Relaxed structures from a DFT study of interstitial P in Cu2O (Pn-3m)

They can include metastable forms and reference structures, such as a clean host or a free molecule. Learned potentials proposed many of the starting structures, and made any amorphous part.

A periodic cell (36 Cu and 18 O atoms), relaxed in HSE06:
54
Lattice="0 -4.2466 -8.4931 -8.4931 0 4.2466 -4.2466 8.4931 0" pbc="T T T"
O -3.232 1.063 -7.465
Cu -4.263 -2.081 -6.369
Cu -2.142 0.034 -6.396
Cu -4.275 2.132 -6.393
Cu -6.373 4.28 -6.366
O -5.341 -1.019 -5.324
O -1.048 -0.993 -5.332
O -9.537 3.187 -5.279
O -5.319 3.197 -5.319
Cu -2.108 -2.058 -4.273
Cu -8.51 0.019 -4.269
Cu -4.26 0.025 -4.258
Cu -6.382 2.135 -4.258
Cu -2.135 2.132 -4.26
Cu -4.257 4.269 -4.267
Cu -8.481 -4.216 -4.242
Cu -6.382 -2.084 -4.249
Cu -10.633 2.126 -4.248
Cu -8.483 4.284 -4.244
O -7.428 -3.147 -3.173
O -7.442 1.071 -3.197
O -3.18 1.068 -3.189
O -7.422 5.378 -3.212
Cu -6.388 4.28 -2.16
Cu -8.489 -2.069 -2.13
Cu -4.238 -2.073 -2.134
Cu -6.367 0.027 -2.126
Cu -2.104 0.021 -2.127
Cu -8.505 2.134 -2.14
Cu -4.262 2.13 -2.148
Cu -10.62 4.267 -2.124
Cu -4.236 6.4 -2.135
O -5.294 -1.021 -1.059
O -9.574 3.194 -1.084
O -5.35 3.188 -1.109
O -5.281 7.464 -1.06
Cu -8.472 0.041 0.004
Cu -4.235 0.039 0.011
Cu -6.38 2.134 -0.007
Cu -2.135 2.158 -0.01
Cu -8.512 4.268 -0.028
Cu -4.292 4.252 -0.042
Cu -10.607 6.404 -0.008
Cu -6.367 6.402 -0.021
O -11.685 5.34 1.034
O -7.45 5.343 1.022
O -7.404 1.074 1.093
O -3.183 1.109 1.077
Cu -8.49 2.14 2.125
Cu -10.634 4.268 2.093
Cu -6.398 4.282 2.094
Cu -8.493 6.391 2.117
Cu -6.345 0.008 2.152
O -9.575 3.208 3.156

A periodic cell (36 Cu and 18 O atoms), relaxed in DD-RSH-CAM:
54
Lattice="0 -4.2466 -8.4931 -8.4931 0 4.2466 -4.2466 8.4931 0" pbc="T T T"
O -3.17 1.062 -7.446
Cu -4.232 -2.108 -6.394
Cu -2.104 0 -6.39
Cu -4.225 2.128 -6.385
Cu -6.347 4.255 -6.381
O -5.295 -1.031 -5.35
O -1.032 -1.065 -5.34
O -9.53 3.198 -5.304
O -5.281 3.196 -5.324
Cu -6.34 -2.098 -4.271
Cu -2.099 -2.107 -4.265
Cu -8.475 0.008 -4.263
Cu -4.237 0.013 -4.263
Cu -10.596 2.131 -4.25
Cu -6.348 2.139 -4.265
Cu -4.226 4.254 -4.252
Cu -8.447 -4.223 -4.245
Cu -2.123 2.11 -4.244
Cu -8.47 4.269 -4.249
O -7.38 -3.163 -3.188
O -7.412 1.078 -3.207
O -3.182 1.056 -3.172
O -7.411 5.342 -3.192
Cu -8.46 -2.11 -2.133
Cu -4.238 -2.102 -2.13
Cu -6.361 0.013 -2.139
Cu -2.106 0.006 -2.116
Cu -8.483 2.122 -2.137
Cu -4.246 2.126 -2.124
Cu -10.589 4.245 -2.126
Cu -6.362 4.266 -2.133
Cu -4.225 6.38 -2.12
O -5.31 -1.052 -1.07
O -9.556 3.164 -1.068
O -5.312 3.193 -1.073
O -5.282 7.443 -1.06
Cu -8.476 0 -0.015
Cu -4.239 0.005 -0.007
Cu -6.367 2.126 -0.009
Cu -2.106 2.124 -0.008
Cu -8.498 4.246 -0.018
Cu -4.242 4.251 -0.012
Cu -10.608 6.375 -0.002
Cu -6.358 6.387 -0.012
O -7.439 5.328 1.031
O -7.416 1.057 1.057
O -3.17 1.064 1.053
O -11.663 5.313 1.065
Cu -6.348 0.007 2.124
Cu -8.478 2.122 2.114
Cu -10.602 4.247 2.12
Cu -6.37 4.27 2.088
Cu -8.484 6.386 2.112
O -9.538 3.184 3.176

A periodic cell (36 Cu, 18 O and 1 P atoms, charge +1), relaxed in HSE06:
55
Lattice="0 -4.2466 -8.4931 -8.4931 0 4.2466 -4.2466 8.4931 0" pbc="T T T"
O -3.303 1.136 -7.497
Cu -4.19 -1.972 -6.481
Cu -4.405 2.157 -6.457
Cu -6.458 4.283 -6.407
Cu -2.268 0.193 -6.319
O -5.213 -0.838 -5.472
O -5.465 3.162 -5.365
O -9.521 3.118 -5.264
O -1.294 -0.705 -5.061
Cu -4.297 4.166 -4.387
Cu -5.782 -2.071 -4.263
Cu -4.249 0.156 -4.263
Cu -10.661 2.125 -4.263
Cu -8.398 4.166 -4.28
Cu -2.233 -2.012 -4.194
Cu -8.466 -0.048 -4.198
Cu -6.419 2.075 -4.243
O -7.374 0.964 -3.151
O -7.445 5.294 -3.21
P -7.815 -3.195 -3.079
O -3.236 1.127 -3.085
O -10.465 5.243 -2.922
Cu -4.247 6.185 -2.346
Cu -2.195 -0.058 -2.161
Cu -6.426 4.218 -2.156
Cu -6.323 -0.045 -2.057
Cu -8.415 2.012 -2.081
Cu -4.315 2.165 -2.067
Cu -8.389 6.411 -2.074
Cu -8.763 -1.774 -1.891
Cu -11.012 3.688 -1.884
O -5.386 7.185 -1.342
O -5.398 3.202 -1.052
O -5.248 -1.068 -1.001
O -9.48 3.016 -1.005
Cu -0.136 -0.146 -0.342
Cu -4.309 4.281 -0.062
Cu -6.437 6.297 -0.142
Cu -4.228 0.048 0.015
Cu -2.098 2.184 -0.03
Cu -8.504 4.194 -0.019
Cu -10.584 6.338 -0.024
Cu -10.558 2.076 0.133
Cu -6.365 2.136 0.07
Cu -8.485 0.129 0.161
O -11.638 5.151 0.882
O -3.166 1.146 1.015
O -7.508 5.348 0.988
O -7.324 1.079 1.206
Cu -6.406 4.346 2.026
Cu -10.584 4.214 2.054
Cu -8.531 6.346 2.102
Cu -6.293 -0.022 2.208
Cu -8.423 2.13 2.22
O -9.527 3.231 3.175

A periodic cell (36 Cu, 18 O and 1 P atoms, charge -1), relaxed in HSE06:
55
Lattice="0 -4.2466 -8.4931 -8.4931 0 4.2466 -4.2466 8.4931 0" pbc="T T T"
O -3.256 1.15 -7.618
Cu -4.133 -1.956 -6.661
Cu -2.247 0.169 -6.459
Cu -4.318 2.238 -6.537
Cu -6.372 4.244 -6.376
O -5.044 -0.558 -5.906
O -5.392 3.141 -5.317
O -1.335 -0.796 -5.216
O -9.475 3.26 -5.223
Cu -5.896 -1.654 -4.751
Cu -4.253 0.281 -4.47
Cu -8.487 -0.077 -4.273
Cu -6.449 2.1 -4.281
Cu -10.594 2.199 -4.282
Cu -4.317 4.192 -4.26
Cu -2.274 -1.996 -4.216
Cu -8.422 4.298 -4.175
Cu -2.147 1.954 -3.984
O -6.131 -2.763 -3.385
O -7.435 0.983 -3.245
O -7.447 5.4 -3.109
O -3.431 1.069 -3.044
P -11.769 5.081 -2.867
Cu -4.282 6.261 -2.253
Cu -6.453 -0.046 -2.104
Cu -2.31 -0.046 -2.147
Cu -8.438 1.941 -2.072
Cu -6.454 4.267 -2.106
Cu -4.328 -2.092 -2.044
Cu -4.446 2.159 -2.027
Cu -8.76 -1.987 -1.897
Cu -10.71 3.694 -1.642
O -5.393 7.336 -1.316
O -5.425 -1.05 -0.989
O -5.49 3.208 -0.989
O -9.371 2.772 -0.759
Cu -6.497 6.434 -0.181
Cu -4.383 8.352 -0.15
Cu -4.302 4.302 -0.135
Cu -4.332 -0.003 0.023
Cu -2.063 2.052 -0.01
Cu -8.54 4.173 0.033
Cu -10.7 6.311 0.005
Cu -8.56 0.001 0.08
Cu -6.442 2.071 0.072
O -7.658 5.508 0.887
O -3.166 0.997 1.004
O -7.423 0.966 1.142
O -11.675 5.173 1.056
Cu -6.437 4.542 1.815
Cu -10.617 4.168 2.136
Cu -8.566 6.469 2.112
Cu -6.325 0.009 2.218
Cu -8.444 2.033 2.213
O -9.537 3.132 3.171

A periodic cell (36 Cu, 18 O and 1 P atoms, charge +1), relaxed in DD-RSH-CAM:
55
Lattice="0 -4.2466 -8.4931 -8.4931 0 4.2466 -4.2466 8.4931 0" pbc="T T T"
O -3.298 1.158 -7.498
Cu -4.171 -1.968 -6.494
Cu -4.393 2.174 -6.465
Cu -6.437 4.285 -6.413
Cu -2.275 0.208 -6.305
O -5.187 -0.829 -5.482
O -5.443 3.167 -5.371
O -9.524 3.115 -5.282
O -1.315 -0.697 -5.038
Cu -4.289 4.172 -4.395
Cu -5.761 -2.049 -4.261
Cu -4.239 0.174 -4.27
Cu -10.66 2.135 -4.273
Cu -6.411 2.08 -4.253
Cu -8.432 4.161 -4.268
Cu -2.253 -2.01 -4.18
Cu -8.454 -0.052 -4.205
Cu -2.057 2.052 -4.086
O -7.365 0.961 -3.165
O -7.469 5.283 -3.211
P -7.826 -3.186 -3.088
O -3.252 1.132 -3.064
O -10.503 5.263 -2.946
Cu -4.264 6.17 -2.359
Cu -2.221 -0.076 -2.164
Cu -6.436 4.22 -2.157
Cu -6.324 -0.046 -2.063
Cu -8.404 1.988 -2.076
Cu -4.324 2.176 -2.055
Cu -8.424 6.382 -2.065
Cu -8.761 -1.744 -1.888
Cu -10.97 3.672 -1.869
O -5.412 7.164 -1.358
O -5.256 -1.059 -0.997
O -9.46 2.974 -0.977
O -5.4 3.217 -1.045
Cu -0.124 -0.163 -0.379
Cu -4.311 4.299 -0.056
Cu -6.452 6.283 -0.149
Cu -4.221 0.049 0.014
Cu -2.085 2.184 -0.027
Cu -8.499 4.175 -0.005
Cu -10.592 6.331 -0.043
Cu -6.359 2.137 0.074
Cu -8.504 0.138 0.186
O -11.637 5.148 0.872
O -3.147 1.143 1.01
O -7.51 5.338 0.992
O -7.322 1.085 1.214
Cu -6.396 4.346 2.027
Cu -10.582 4.213 2.051
Cu -8.529 6.344 2.095
Cu -6.295 -0.022 2.204
Cu -8.406 2.139 2.237
O -9.524 3.233 3.18

A periodic cell (36 Cu, 18 O and 1 P atoms, net moment 1 μB), relaxed in DD-RSH-CAM:
55
Lattice="0 -4.2466 -8.4931 -8.4931 0 4.2466 -4.2466 8.4931 0" pbc="T T T"
O -3.326 1.054 -7.597
Cu -4.2 -1.96 -6.512
Cu -4.457 2.106 -6.55
Cu -2.289 0.191 -6.376
Cu -6.458 4.248 -6.352
O -5.197 -0.731 -5.605
O -5.424 3.157 -5.327
O -9.54 3.142 -5.215
O -1.342 -0.647 -5.069
Cu -4.142 4.252 -4.601
Cu -5.867 -1.888 -4.383
Cu -8.503 -0.073 -4.261
Cu -4.246 0.204 -4.338
Cu -10.664 2.078 -4.286
Cu -2.253 -1.962 -4.19
Cu -6.415 2.077 -4.246
Cu -8.461 4.206 -4.203
Cu -2.019 2.014 -4.039
O -7.379 0.904 -3.232
O -7.434 5.334 -3.201
O -3.262 1.095 -3.078
O -6.164 -3.025 -3.004
P -11.949 5.104 -2.738
Cu -4.246 6.235 -2.32
Cu -6.43 4.223 -2.193
Cu -6.346 -0.077 -2.097
Cu -2.203 -0.046 -2.128
Cu -8.354 1.921 -2.087
Cu -4.346 2.129 -2.089
Cu -8.456 6.387 -2.062
Cu -10.765 3.446 -1.907
Cu -8.803 -1.804 -1.833
O -5.338 7.267 -1.304
O -5.459 3.148 -1.105
O -5.258 -1.022 -0.985
O -9.304 2.86 -0.873
Cu -6.436 6.375 -0.156
Cu -4.332 4.211 -0.148
Cu -4.402 8.334 -0.115
Cu -2.1 2.139 -0.006
Cu -8.47 4.205 0.005
Cu -10.578 6.389 0.003
Cu -4.242 0.06 0.05
Cu -6.379 2.086 0.065
Cu -8.498 0.115 0.18
O -11.653 5.201 0.887
O -7.556 5.457 0.952
O -3.163 1.111 1.066
O -7.34 1.067 1.238
Cu -10.629 4.21 2.039
Cu -6.447 4.432 1.959
Cu -8.549 6.412 2.122
Cu -8.44 2.111 2.244
Cu -6.315 -0.006 2.262
O -9.585 3.2 3.151

A periodic cell (36 Cu, 18 O and 1 P atoms, charge -1), relaxed in DD-RSH-CAM:
55
Lattice="0 -4.2466 -8.4931 -8.4931 0 4.2466 -4.2466 8.4931 0" pbc="T T T"
O -3.2 0.96 -7.425
O -3.072 -2.956 -7.182
Cu -2.112 -0.073 -6.353
Cu -4.266 1.974 -6.307
Cu -4.244 -1.958 -6.215
Cu -6.36 4.266 -6.247
O -9.624 3.161 -5.381
O -1.054 -1.115 -5.273
O -5.331 3.074 -5.28
O -5.31 -0.889 -5.183
Cu -4.227 4.261 -4.392
Cu -8.602 0.029 -4.304
Cu -10.655 2.044 -4.296
Cu -8.58 4.225 -4.299
P -7.811 -3.086 -4.242
Cu -2.176 -2.149 -4.246
Cu -4.161 0.14 -4.178
Cu -6.427 2.058 -4.21
Cu -6.048 -1.774 -3.709
O -7.474 0.979 -3.158
O -7.553 5.309 -3.217
O -3.043 1.175 -3.145
Cu -10.961 4.141 -2.63
Cu -8.53 -2.122 -2.331
Cu -4.342 6.262 -2.322
Cu -8.591 2.1 -2.227
Cu -6.456 4.228 -2.208
O -6.566 -2.435 -2.068
Cu -2.153 -0.077 -2.136
Cu -4.177 2.203 -2.129
Cu -4.162 -1.998 -2.012
Cu -6.256 0.191 -1.976
O -9.737 3.226 -1.354
O -5.576 7.05 -1.225
O -5.344 3.216 -1.136
O -5.031 -0.725 -0.89
Cu -8.687 4.183 -0.169
Cu -10.61 2.19 -0.122
Cu -6.422 2.182 -0.059
Cu -6.597 6.077 -0.076
Cu -10.484 6.601 -0.072
Cu -8.529 0.028 -0.029
Cu -4.262 4.198 -0.031
Cu -1.611 1.776 0.064
Cu -4.073 0.283 0.227
Cu -4.475 7.699 0.187
O -11.659 5.437 0.794
O -7.517 1.158 0.99
O -7.631 5.102 1.058
Cu -10.712 4.377 1.944
Cu -8.634 2.229 2.024
Cu -6.484 0.047 2.094
Cu -8.59 6.305 2.074
Cu -6.48 4.209 2.18
O -9.729 3.334 3.046
